Relaxed structures: WTiS2Se2

In WTiS2Se2, every W atom was replaced by Mo or Re. Each began in the structure of WTiS2Se2, and the atoms and the lattice relaxed within its symmetry.

MoTiS2Se2 (P3m1), unstable to distortion according to a learned potential, relaxed in rev-vdW-DF2 (VASP):
{"group": "P3m1", "cell": {"a": 3.341, "c": 12.115}, "sites": [["Mo", "1c", "2/3", "1/3", 0.1315], ["S", "1b", "1/3", "2/3", 0.2536], ["S", "1c", "2/3", "1/3", 0.7482], ["Se", "1a", 0, 0, 0.4944], ["Se", "1a", 0, 0, 0.9904], ["Ti", "1b", "1/3", "2/3", 0.6319]]}

ReTiS2Se2 (P3m1), spin-polarized, unstable to distortion according to a learned potential, relaxed in rev-vdW-DF2 (VASP):
{"group": "P3m1", "cell": {"a": 3.376, "c": 11.889}, "sites": [["Re", "1c", "2/3", "1/3", 0.1324], ["S", "1b", "1/3", "2/3", 0.2505], ["S", "1c", "2/3", "1/3", 0.7493], ["Se", "1a", 0, 0, 0.4932], ["Se", "1a", 0, 0, 0.9926], ["Ti", "1b", "1/3", "2/3", 0.6319]]}
